Relaxed structures: Ti6O

In Ti6O, one O atom in 4 was replaced by C or Cl. All runs used one cell of 28 atoms, in which the atoms and the lattice relaxed.

Ti6O (C2/m), relaxed in r2SCAN:
{"group": "C2/m", "cell": {"a": 5.102, "b": 8.837, "c": 4.729, "beta": 90.01}, "sites": [["O", "2a", 0, 0, 0], ["Ti", "4i", 0.1694, 0.5, 0.7397], ["Ti", "8j", 0.1652, 0.1652, 0.7397]]}

Ti6O (started in C2/m), relaxed in PBEsol:
{"group": "P-31m", "cell": {"a": 5.051, "c": 4.691}, "sites": [["O", "1a", 0, 0, 0], ["Ti", "6k", 0, 0.3314, 0.2595]]}

Ti6O (C2/m), relaxed in HSE06:
{"group": "C2/m", "cell": {"a": 5.079, "b": 8.799, "c": 4.71, "beta": 90.02}, "sites": [["O", "2a", 0, 0, 0], ["Ti", "4i", 0.1699, 0.5, 0.7373], ["Ti", "8j", 0.1651, 0.165, 0.7374]]}

C substituting for O in Ti6O (C2/m), 1 in 4, relaxed in r2SCAN:
{"group": "C2/m", "cell": {"a": 10.792, "b": 8.856, "c": 10.226, "beta": 118.29}, "sites": [["C", "2a", 0, 0, 0], ["O", "2c", 0, 0, 0.5], ["O", "4i", 0.0012, 0.5, 0.2504], ["Ti", "4i", 0.1289, 0.5, 0.9793], ["Ti", "4i", 0.1305, 0.5, 0.4802], ["Ti", "4i", 0.1311, 0, 0.7308], ["Ti", "4i", 0.1324, 0, 0.2311], ["Ti", "8j", 0.1285, 0.3351, 0.731], ["Ti", "8j", 0.1307, 0.1651, 0.4833], ["Ti", "8j", 0.1317, 0.1649, 0.9838], ["Ti", "8j", 0.1319, 0.3348, 0.2333]]}

C substituting for O in Ti6O (C2/m), 1 in 4, relaxed in PBEsol:
{"group": "C2/m", "cell": {"a": 10.701, "b": 8.766, "c": 10.122, "beta": 118.23}, "sites": [["C", "2a", 0, 0, 0], ["O", "2c", 0, 0, 0.5], ["O", "4i", 0.0012, 0.5, 0.2503], ["Ti", "4i", 0.1283, 0.5, 0.9794], ["Ti", "4i", 0.1299, 0.5, 0.4801], ["Ti", "4i", 0.1304, 0, 0.7308], ["Ti", "4i", 0.1322, 0, 0.2316], ["Ti", "8j", 0.1278, 0.3347, 0.7303], ["Ti", "8j", 0.1301, 0.1656, 0.4831], ["Ti", "8j", 0.1314, 0.3347, 0.2327], ["Ti", "8j", 0.1316, 0.1654, 0.9834]]}

C substituting for O in Ti6O (C2/m), 1 in 4, relaxed in HSE06:
{"group": "C2/m", "cell": {"a": 10.749, "b": 8.815, "c": 10.182, "beta": 118.28}, "sites": [["C", "2a", 0, 0, 0], ["O", "2c", 0, 0, 0.5], ["O", "4i", 0.0013, 0.5, 0.2505], ["Ti", "4i", 0.1307, 0.5, 0.9799], ["Ti", "4i", 0.132, 0.5, 0.4811], ["Ti", "4i", 0.1329, 0, 0.7317], ["Ti", "4i", 0.1332, 0, 0.231], ["Ti", "8j", 0.1302, 0.3353, 0.7322], ["Ti", "8j", 0.1324, 0.1648, 0.484], ["Ti", "8j", 0.1327, 0.1647, 0.9844], ["Ti", "8j", 0.1333, 0.3346, 0.2341]]}

Cl substituting for O in Ti6O (C2/m), 1 in 4, relaxed in r2SCAN:
{"group": "C2/m", "cell": {"a": 10.905, "b": 8.905, "c": 10.276, "beta": 118.16}, "sites": [["Cl", "2a", 0, 0, 0], ["O", "2c", 0, 0, 0.5], ["O", "4i", 0.0003, 0.5, 0.7506], ["Ti", "4i", 0.1276, 0.5, 0.4754], ["Ti", "4i", 0.1287, 0.5, 0.978], ["Ti", "4i", 0.1291, 0, 0.7296], ["Ti", "4i", 0.1439, 0, 0.2508], ["Ti", "8j", 0.1278, 0.3351, 0.7301], ["Ti", "8j", 0.1306, 0.3361, 0.2316], ["Ti", "8j", 0.1309, 0.1648, 0.4854], ["Ti", "8j", 0.1393, 0.1765, 0.9815]]}

Cl substituting for O in Ti6O (C2/m), 1 in 4, relaxed in PBEsol:
{"group": "C2/m", "cell": {"a": 10.813, "b": 8.814, "c": 10.169, "beta": 118.1}, "sites": [["Cl", "2a", 0, 0, 0], ["O", "2c", 0, 0, 0.5], ["O", "4i", 0.0005, 0.5, 0.7509], ["Ti", "4i", 0.1272, 0.5, 0.4758], ["Ti", "4i", 0.1286, 0.5, 0.9785], ["Ti", "4i", 0.1287, 0, 0.7298], ["Ti", "4i", 0.1432, 0, 0.2509], ["Ti", "8j", 0.1275, 0.3348, 0.7296], ["Ti", "8j", 0.13, 0.3357, 0.2312], ["Ti", "8j", 0.1305, 0.1651, 0.4849], ["Ti", "8j", 0.1387, 0.1772, 0.981]]}

Cl substituting for O in Ti6O (C2/m), 1 in 4, relaxed in HSE06:
{"group": "C2/m", "cell": {"a": 10.858, "b": 8.866, "c": 10.229, "beta": 118.18}, "sites": [["Cl", "2a", 0, 0, 0], ["O", "2c", 0, 0, 0.5], ["O", "4i", 0.0002, 0.5, 0.7507], ["Ti", "4i", 0.1283, 0.5, 0.4756], ["Ti", "4i", 0.1299, 0.5, 0.9784], ["Ti", "4i", 0.1302, 0, 0.7297], ["Ti", "4i", 0.1441, 0, 0.25], ["Ti", "8j", 0.1291, 0.3355, 0.731], ["Ti", "8j", 0.1313, 0.3363, 0.232], ["Ti", "8j", 0.132, 0.1647, 0.4859], ["Ti", "8j", 0.1394, 0.1757, 0.9819]]}
